Computed properties of NaBiS2 (R3m)

This crystal was modelled from NaSbS2 (R3m) by replacing Sb by Bi.

Method
HSE06: hybrid DFT (VASP), gave the structure
r2SCAN: meta-GGA DFT (VASP), relaxed for itself

Computing times, on virtual CPUs of a shared AMD EPYC server
Method | k-points | One run
HSE06 (VASP) | 6×6×6 | not given
r2SCAN (VASP) | 8×8×8 | not given
MS2 (GPAW) | 8×8×8 | 6.8 min on 2 CPUs
TASK (GPAW) | 8×8×8 | 5.1 min on 2 CPUs
LC-ωPBE (VASP) | 5×5×5 | not given
One run is the wall time to compute the 4-atom cell from scratch, at fixed geometry with those k-points, plus any analysis of its bands, orbitals and charges, which differs between methods. Semilocal runs correct the energies, forces and stresses of HSE06 (VASP) for a coarse k-mesh, and a single run's time leaves them out.

Spin-orbit coupling is left out of the properties listed below, though the crystal holds Bi. The formation energy's elemental references include the S8 molecule. For the thermal conductivity, force constants were fitted to randomly displaced supercells, with k-meshes of their own, for the phonons' Boltzmann equation with three-phonon, four-phonon and isotope scattering. The crystal is perfect, ordered and at its 0 K volume, and conduction and scattering by electrons are left out. With r2SCAN or PBEsol, half of about 90 measured crystals came within a fifth and nine in ten within a factor of 2, not counting the softest and most anharmonic, for which no value is given. Heat that tunnels between modes is added, by Wigner's formula. Where no program gave Born charges under r2SCAN, PBEsol's were used, which in eleven tests changed a value by up to 4%.

Structure
Trigonal, R3m (No. 160, hexagonal axes), with a = 4.000 Å, c = 21.120 Å
Na 3a (0, 0, 0.9993)
S 3a (0, 0, 0.5803), 3a (0, 0, 0.7598)
Bi 3a (0, 0, 0.1699)

Stability
At 0 K, PBEsol in the program VASP finds no imaginary vibration at the zone centre.

Properties
Property | HSE06 | r2SCAN
Band gap (eV) | 1.88 | 1.59
Formation energy (eV/atom) | −0.733 | −0.843
Volume per atom (Å³) | 24.39 | 24.39
Mean lattice thermal conductivity at 300 K (W/(m K)) | n/a | 1.87

In HSE06 the gap is indirect; the conduction edge is mainly Bi p and S s. LC-ωPBE typically makes a semiconductor's gap 4.5 eV too wide. The hybrid LC-ωPBE in the program VASP disagrees on the band gap, giving 6.30 eV. TASK in the program GPAW disagrees on the band gap, giving 2.36 eV.

Experiment
A sample of this composition has been made, with a cell that fits Fm-3m (quoted by Suzuki et al., 2020).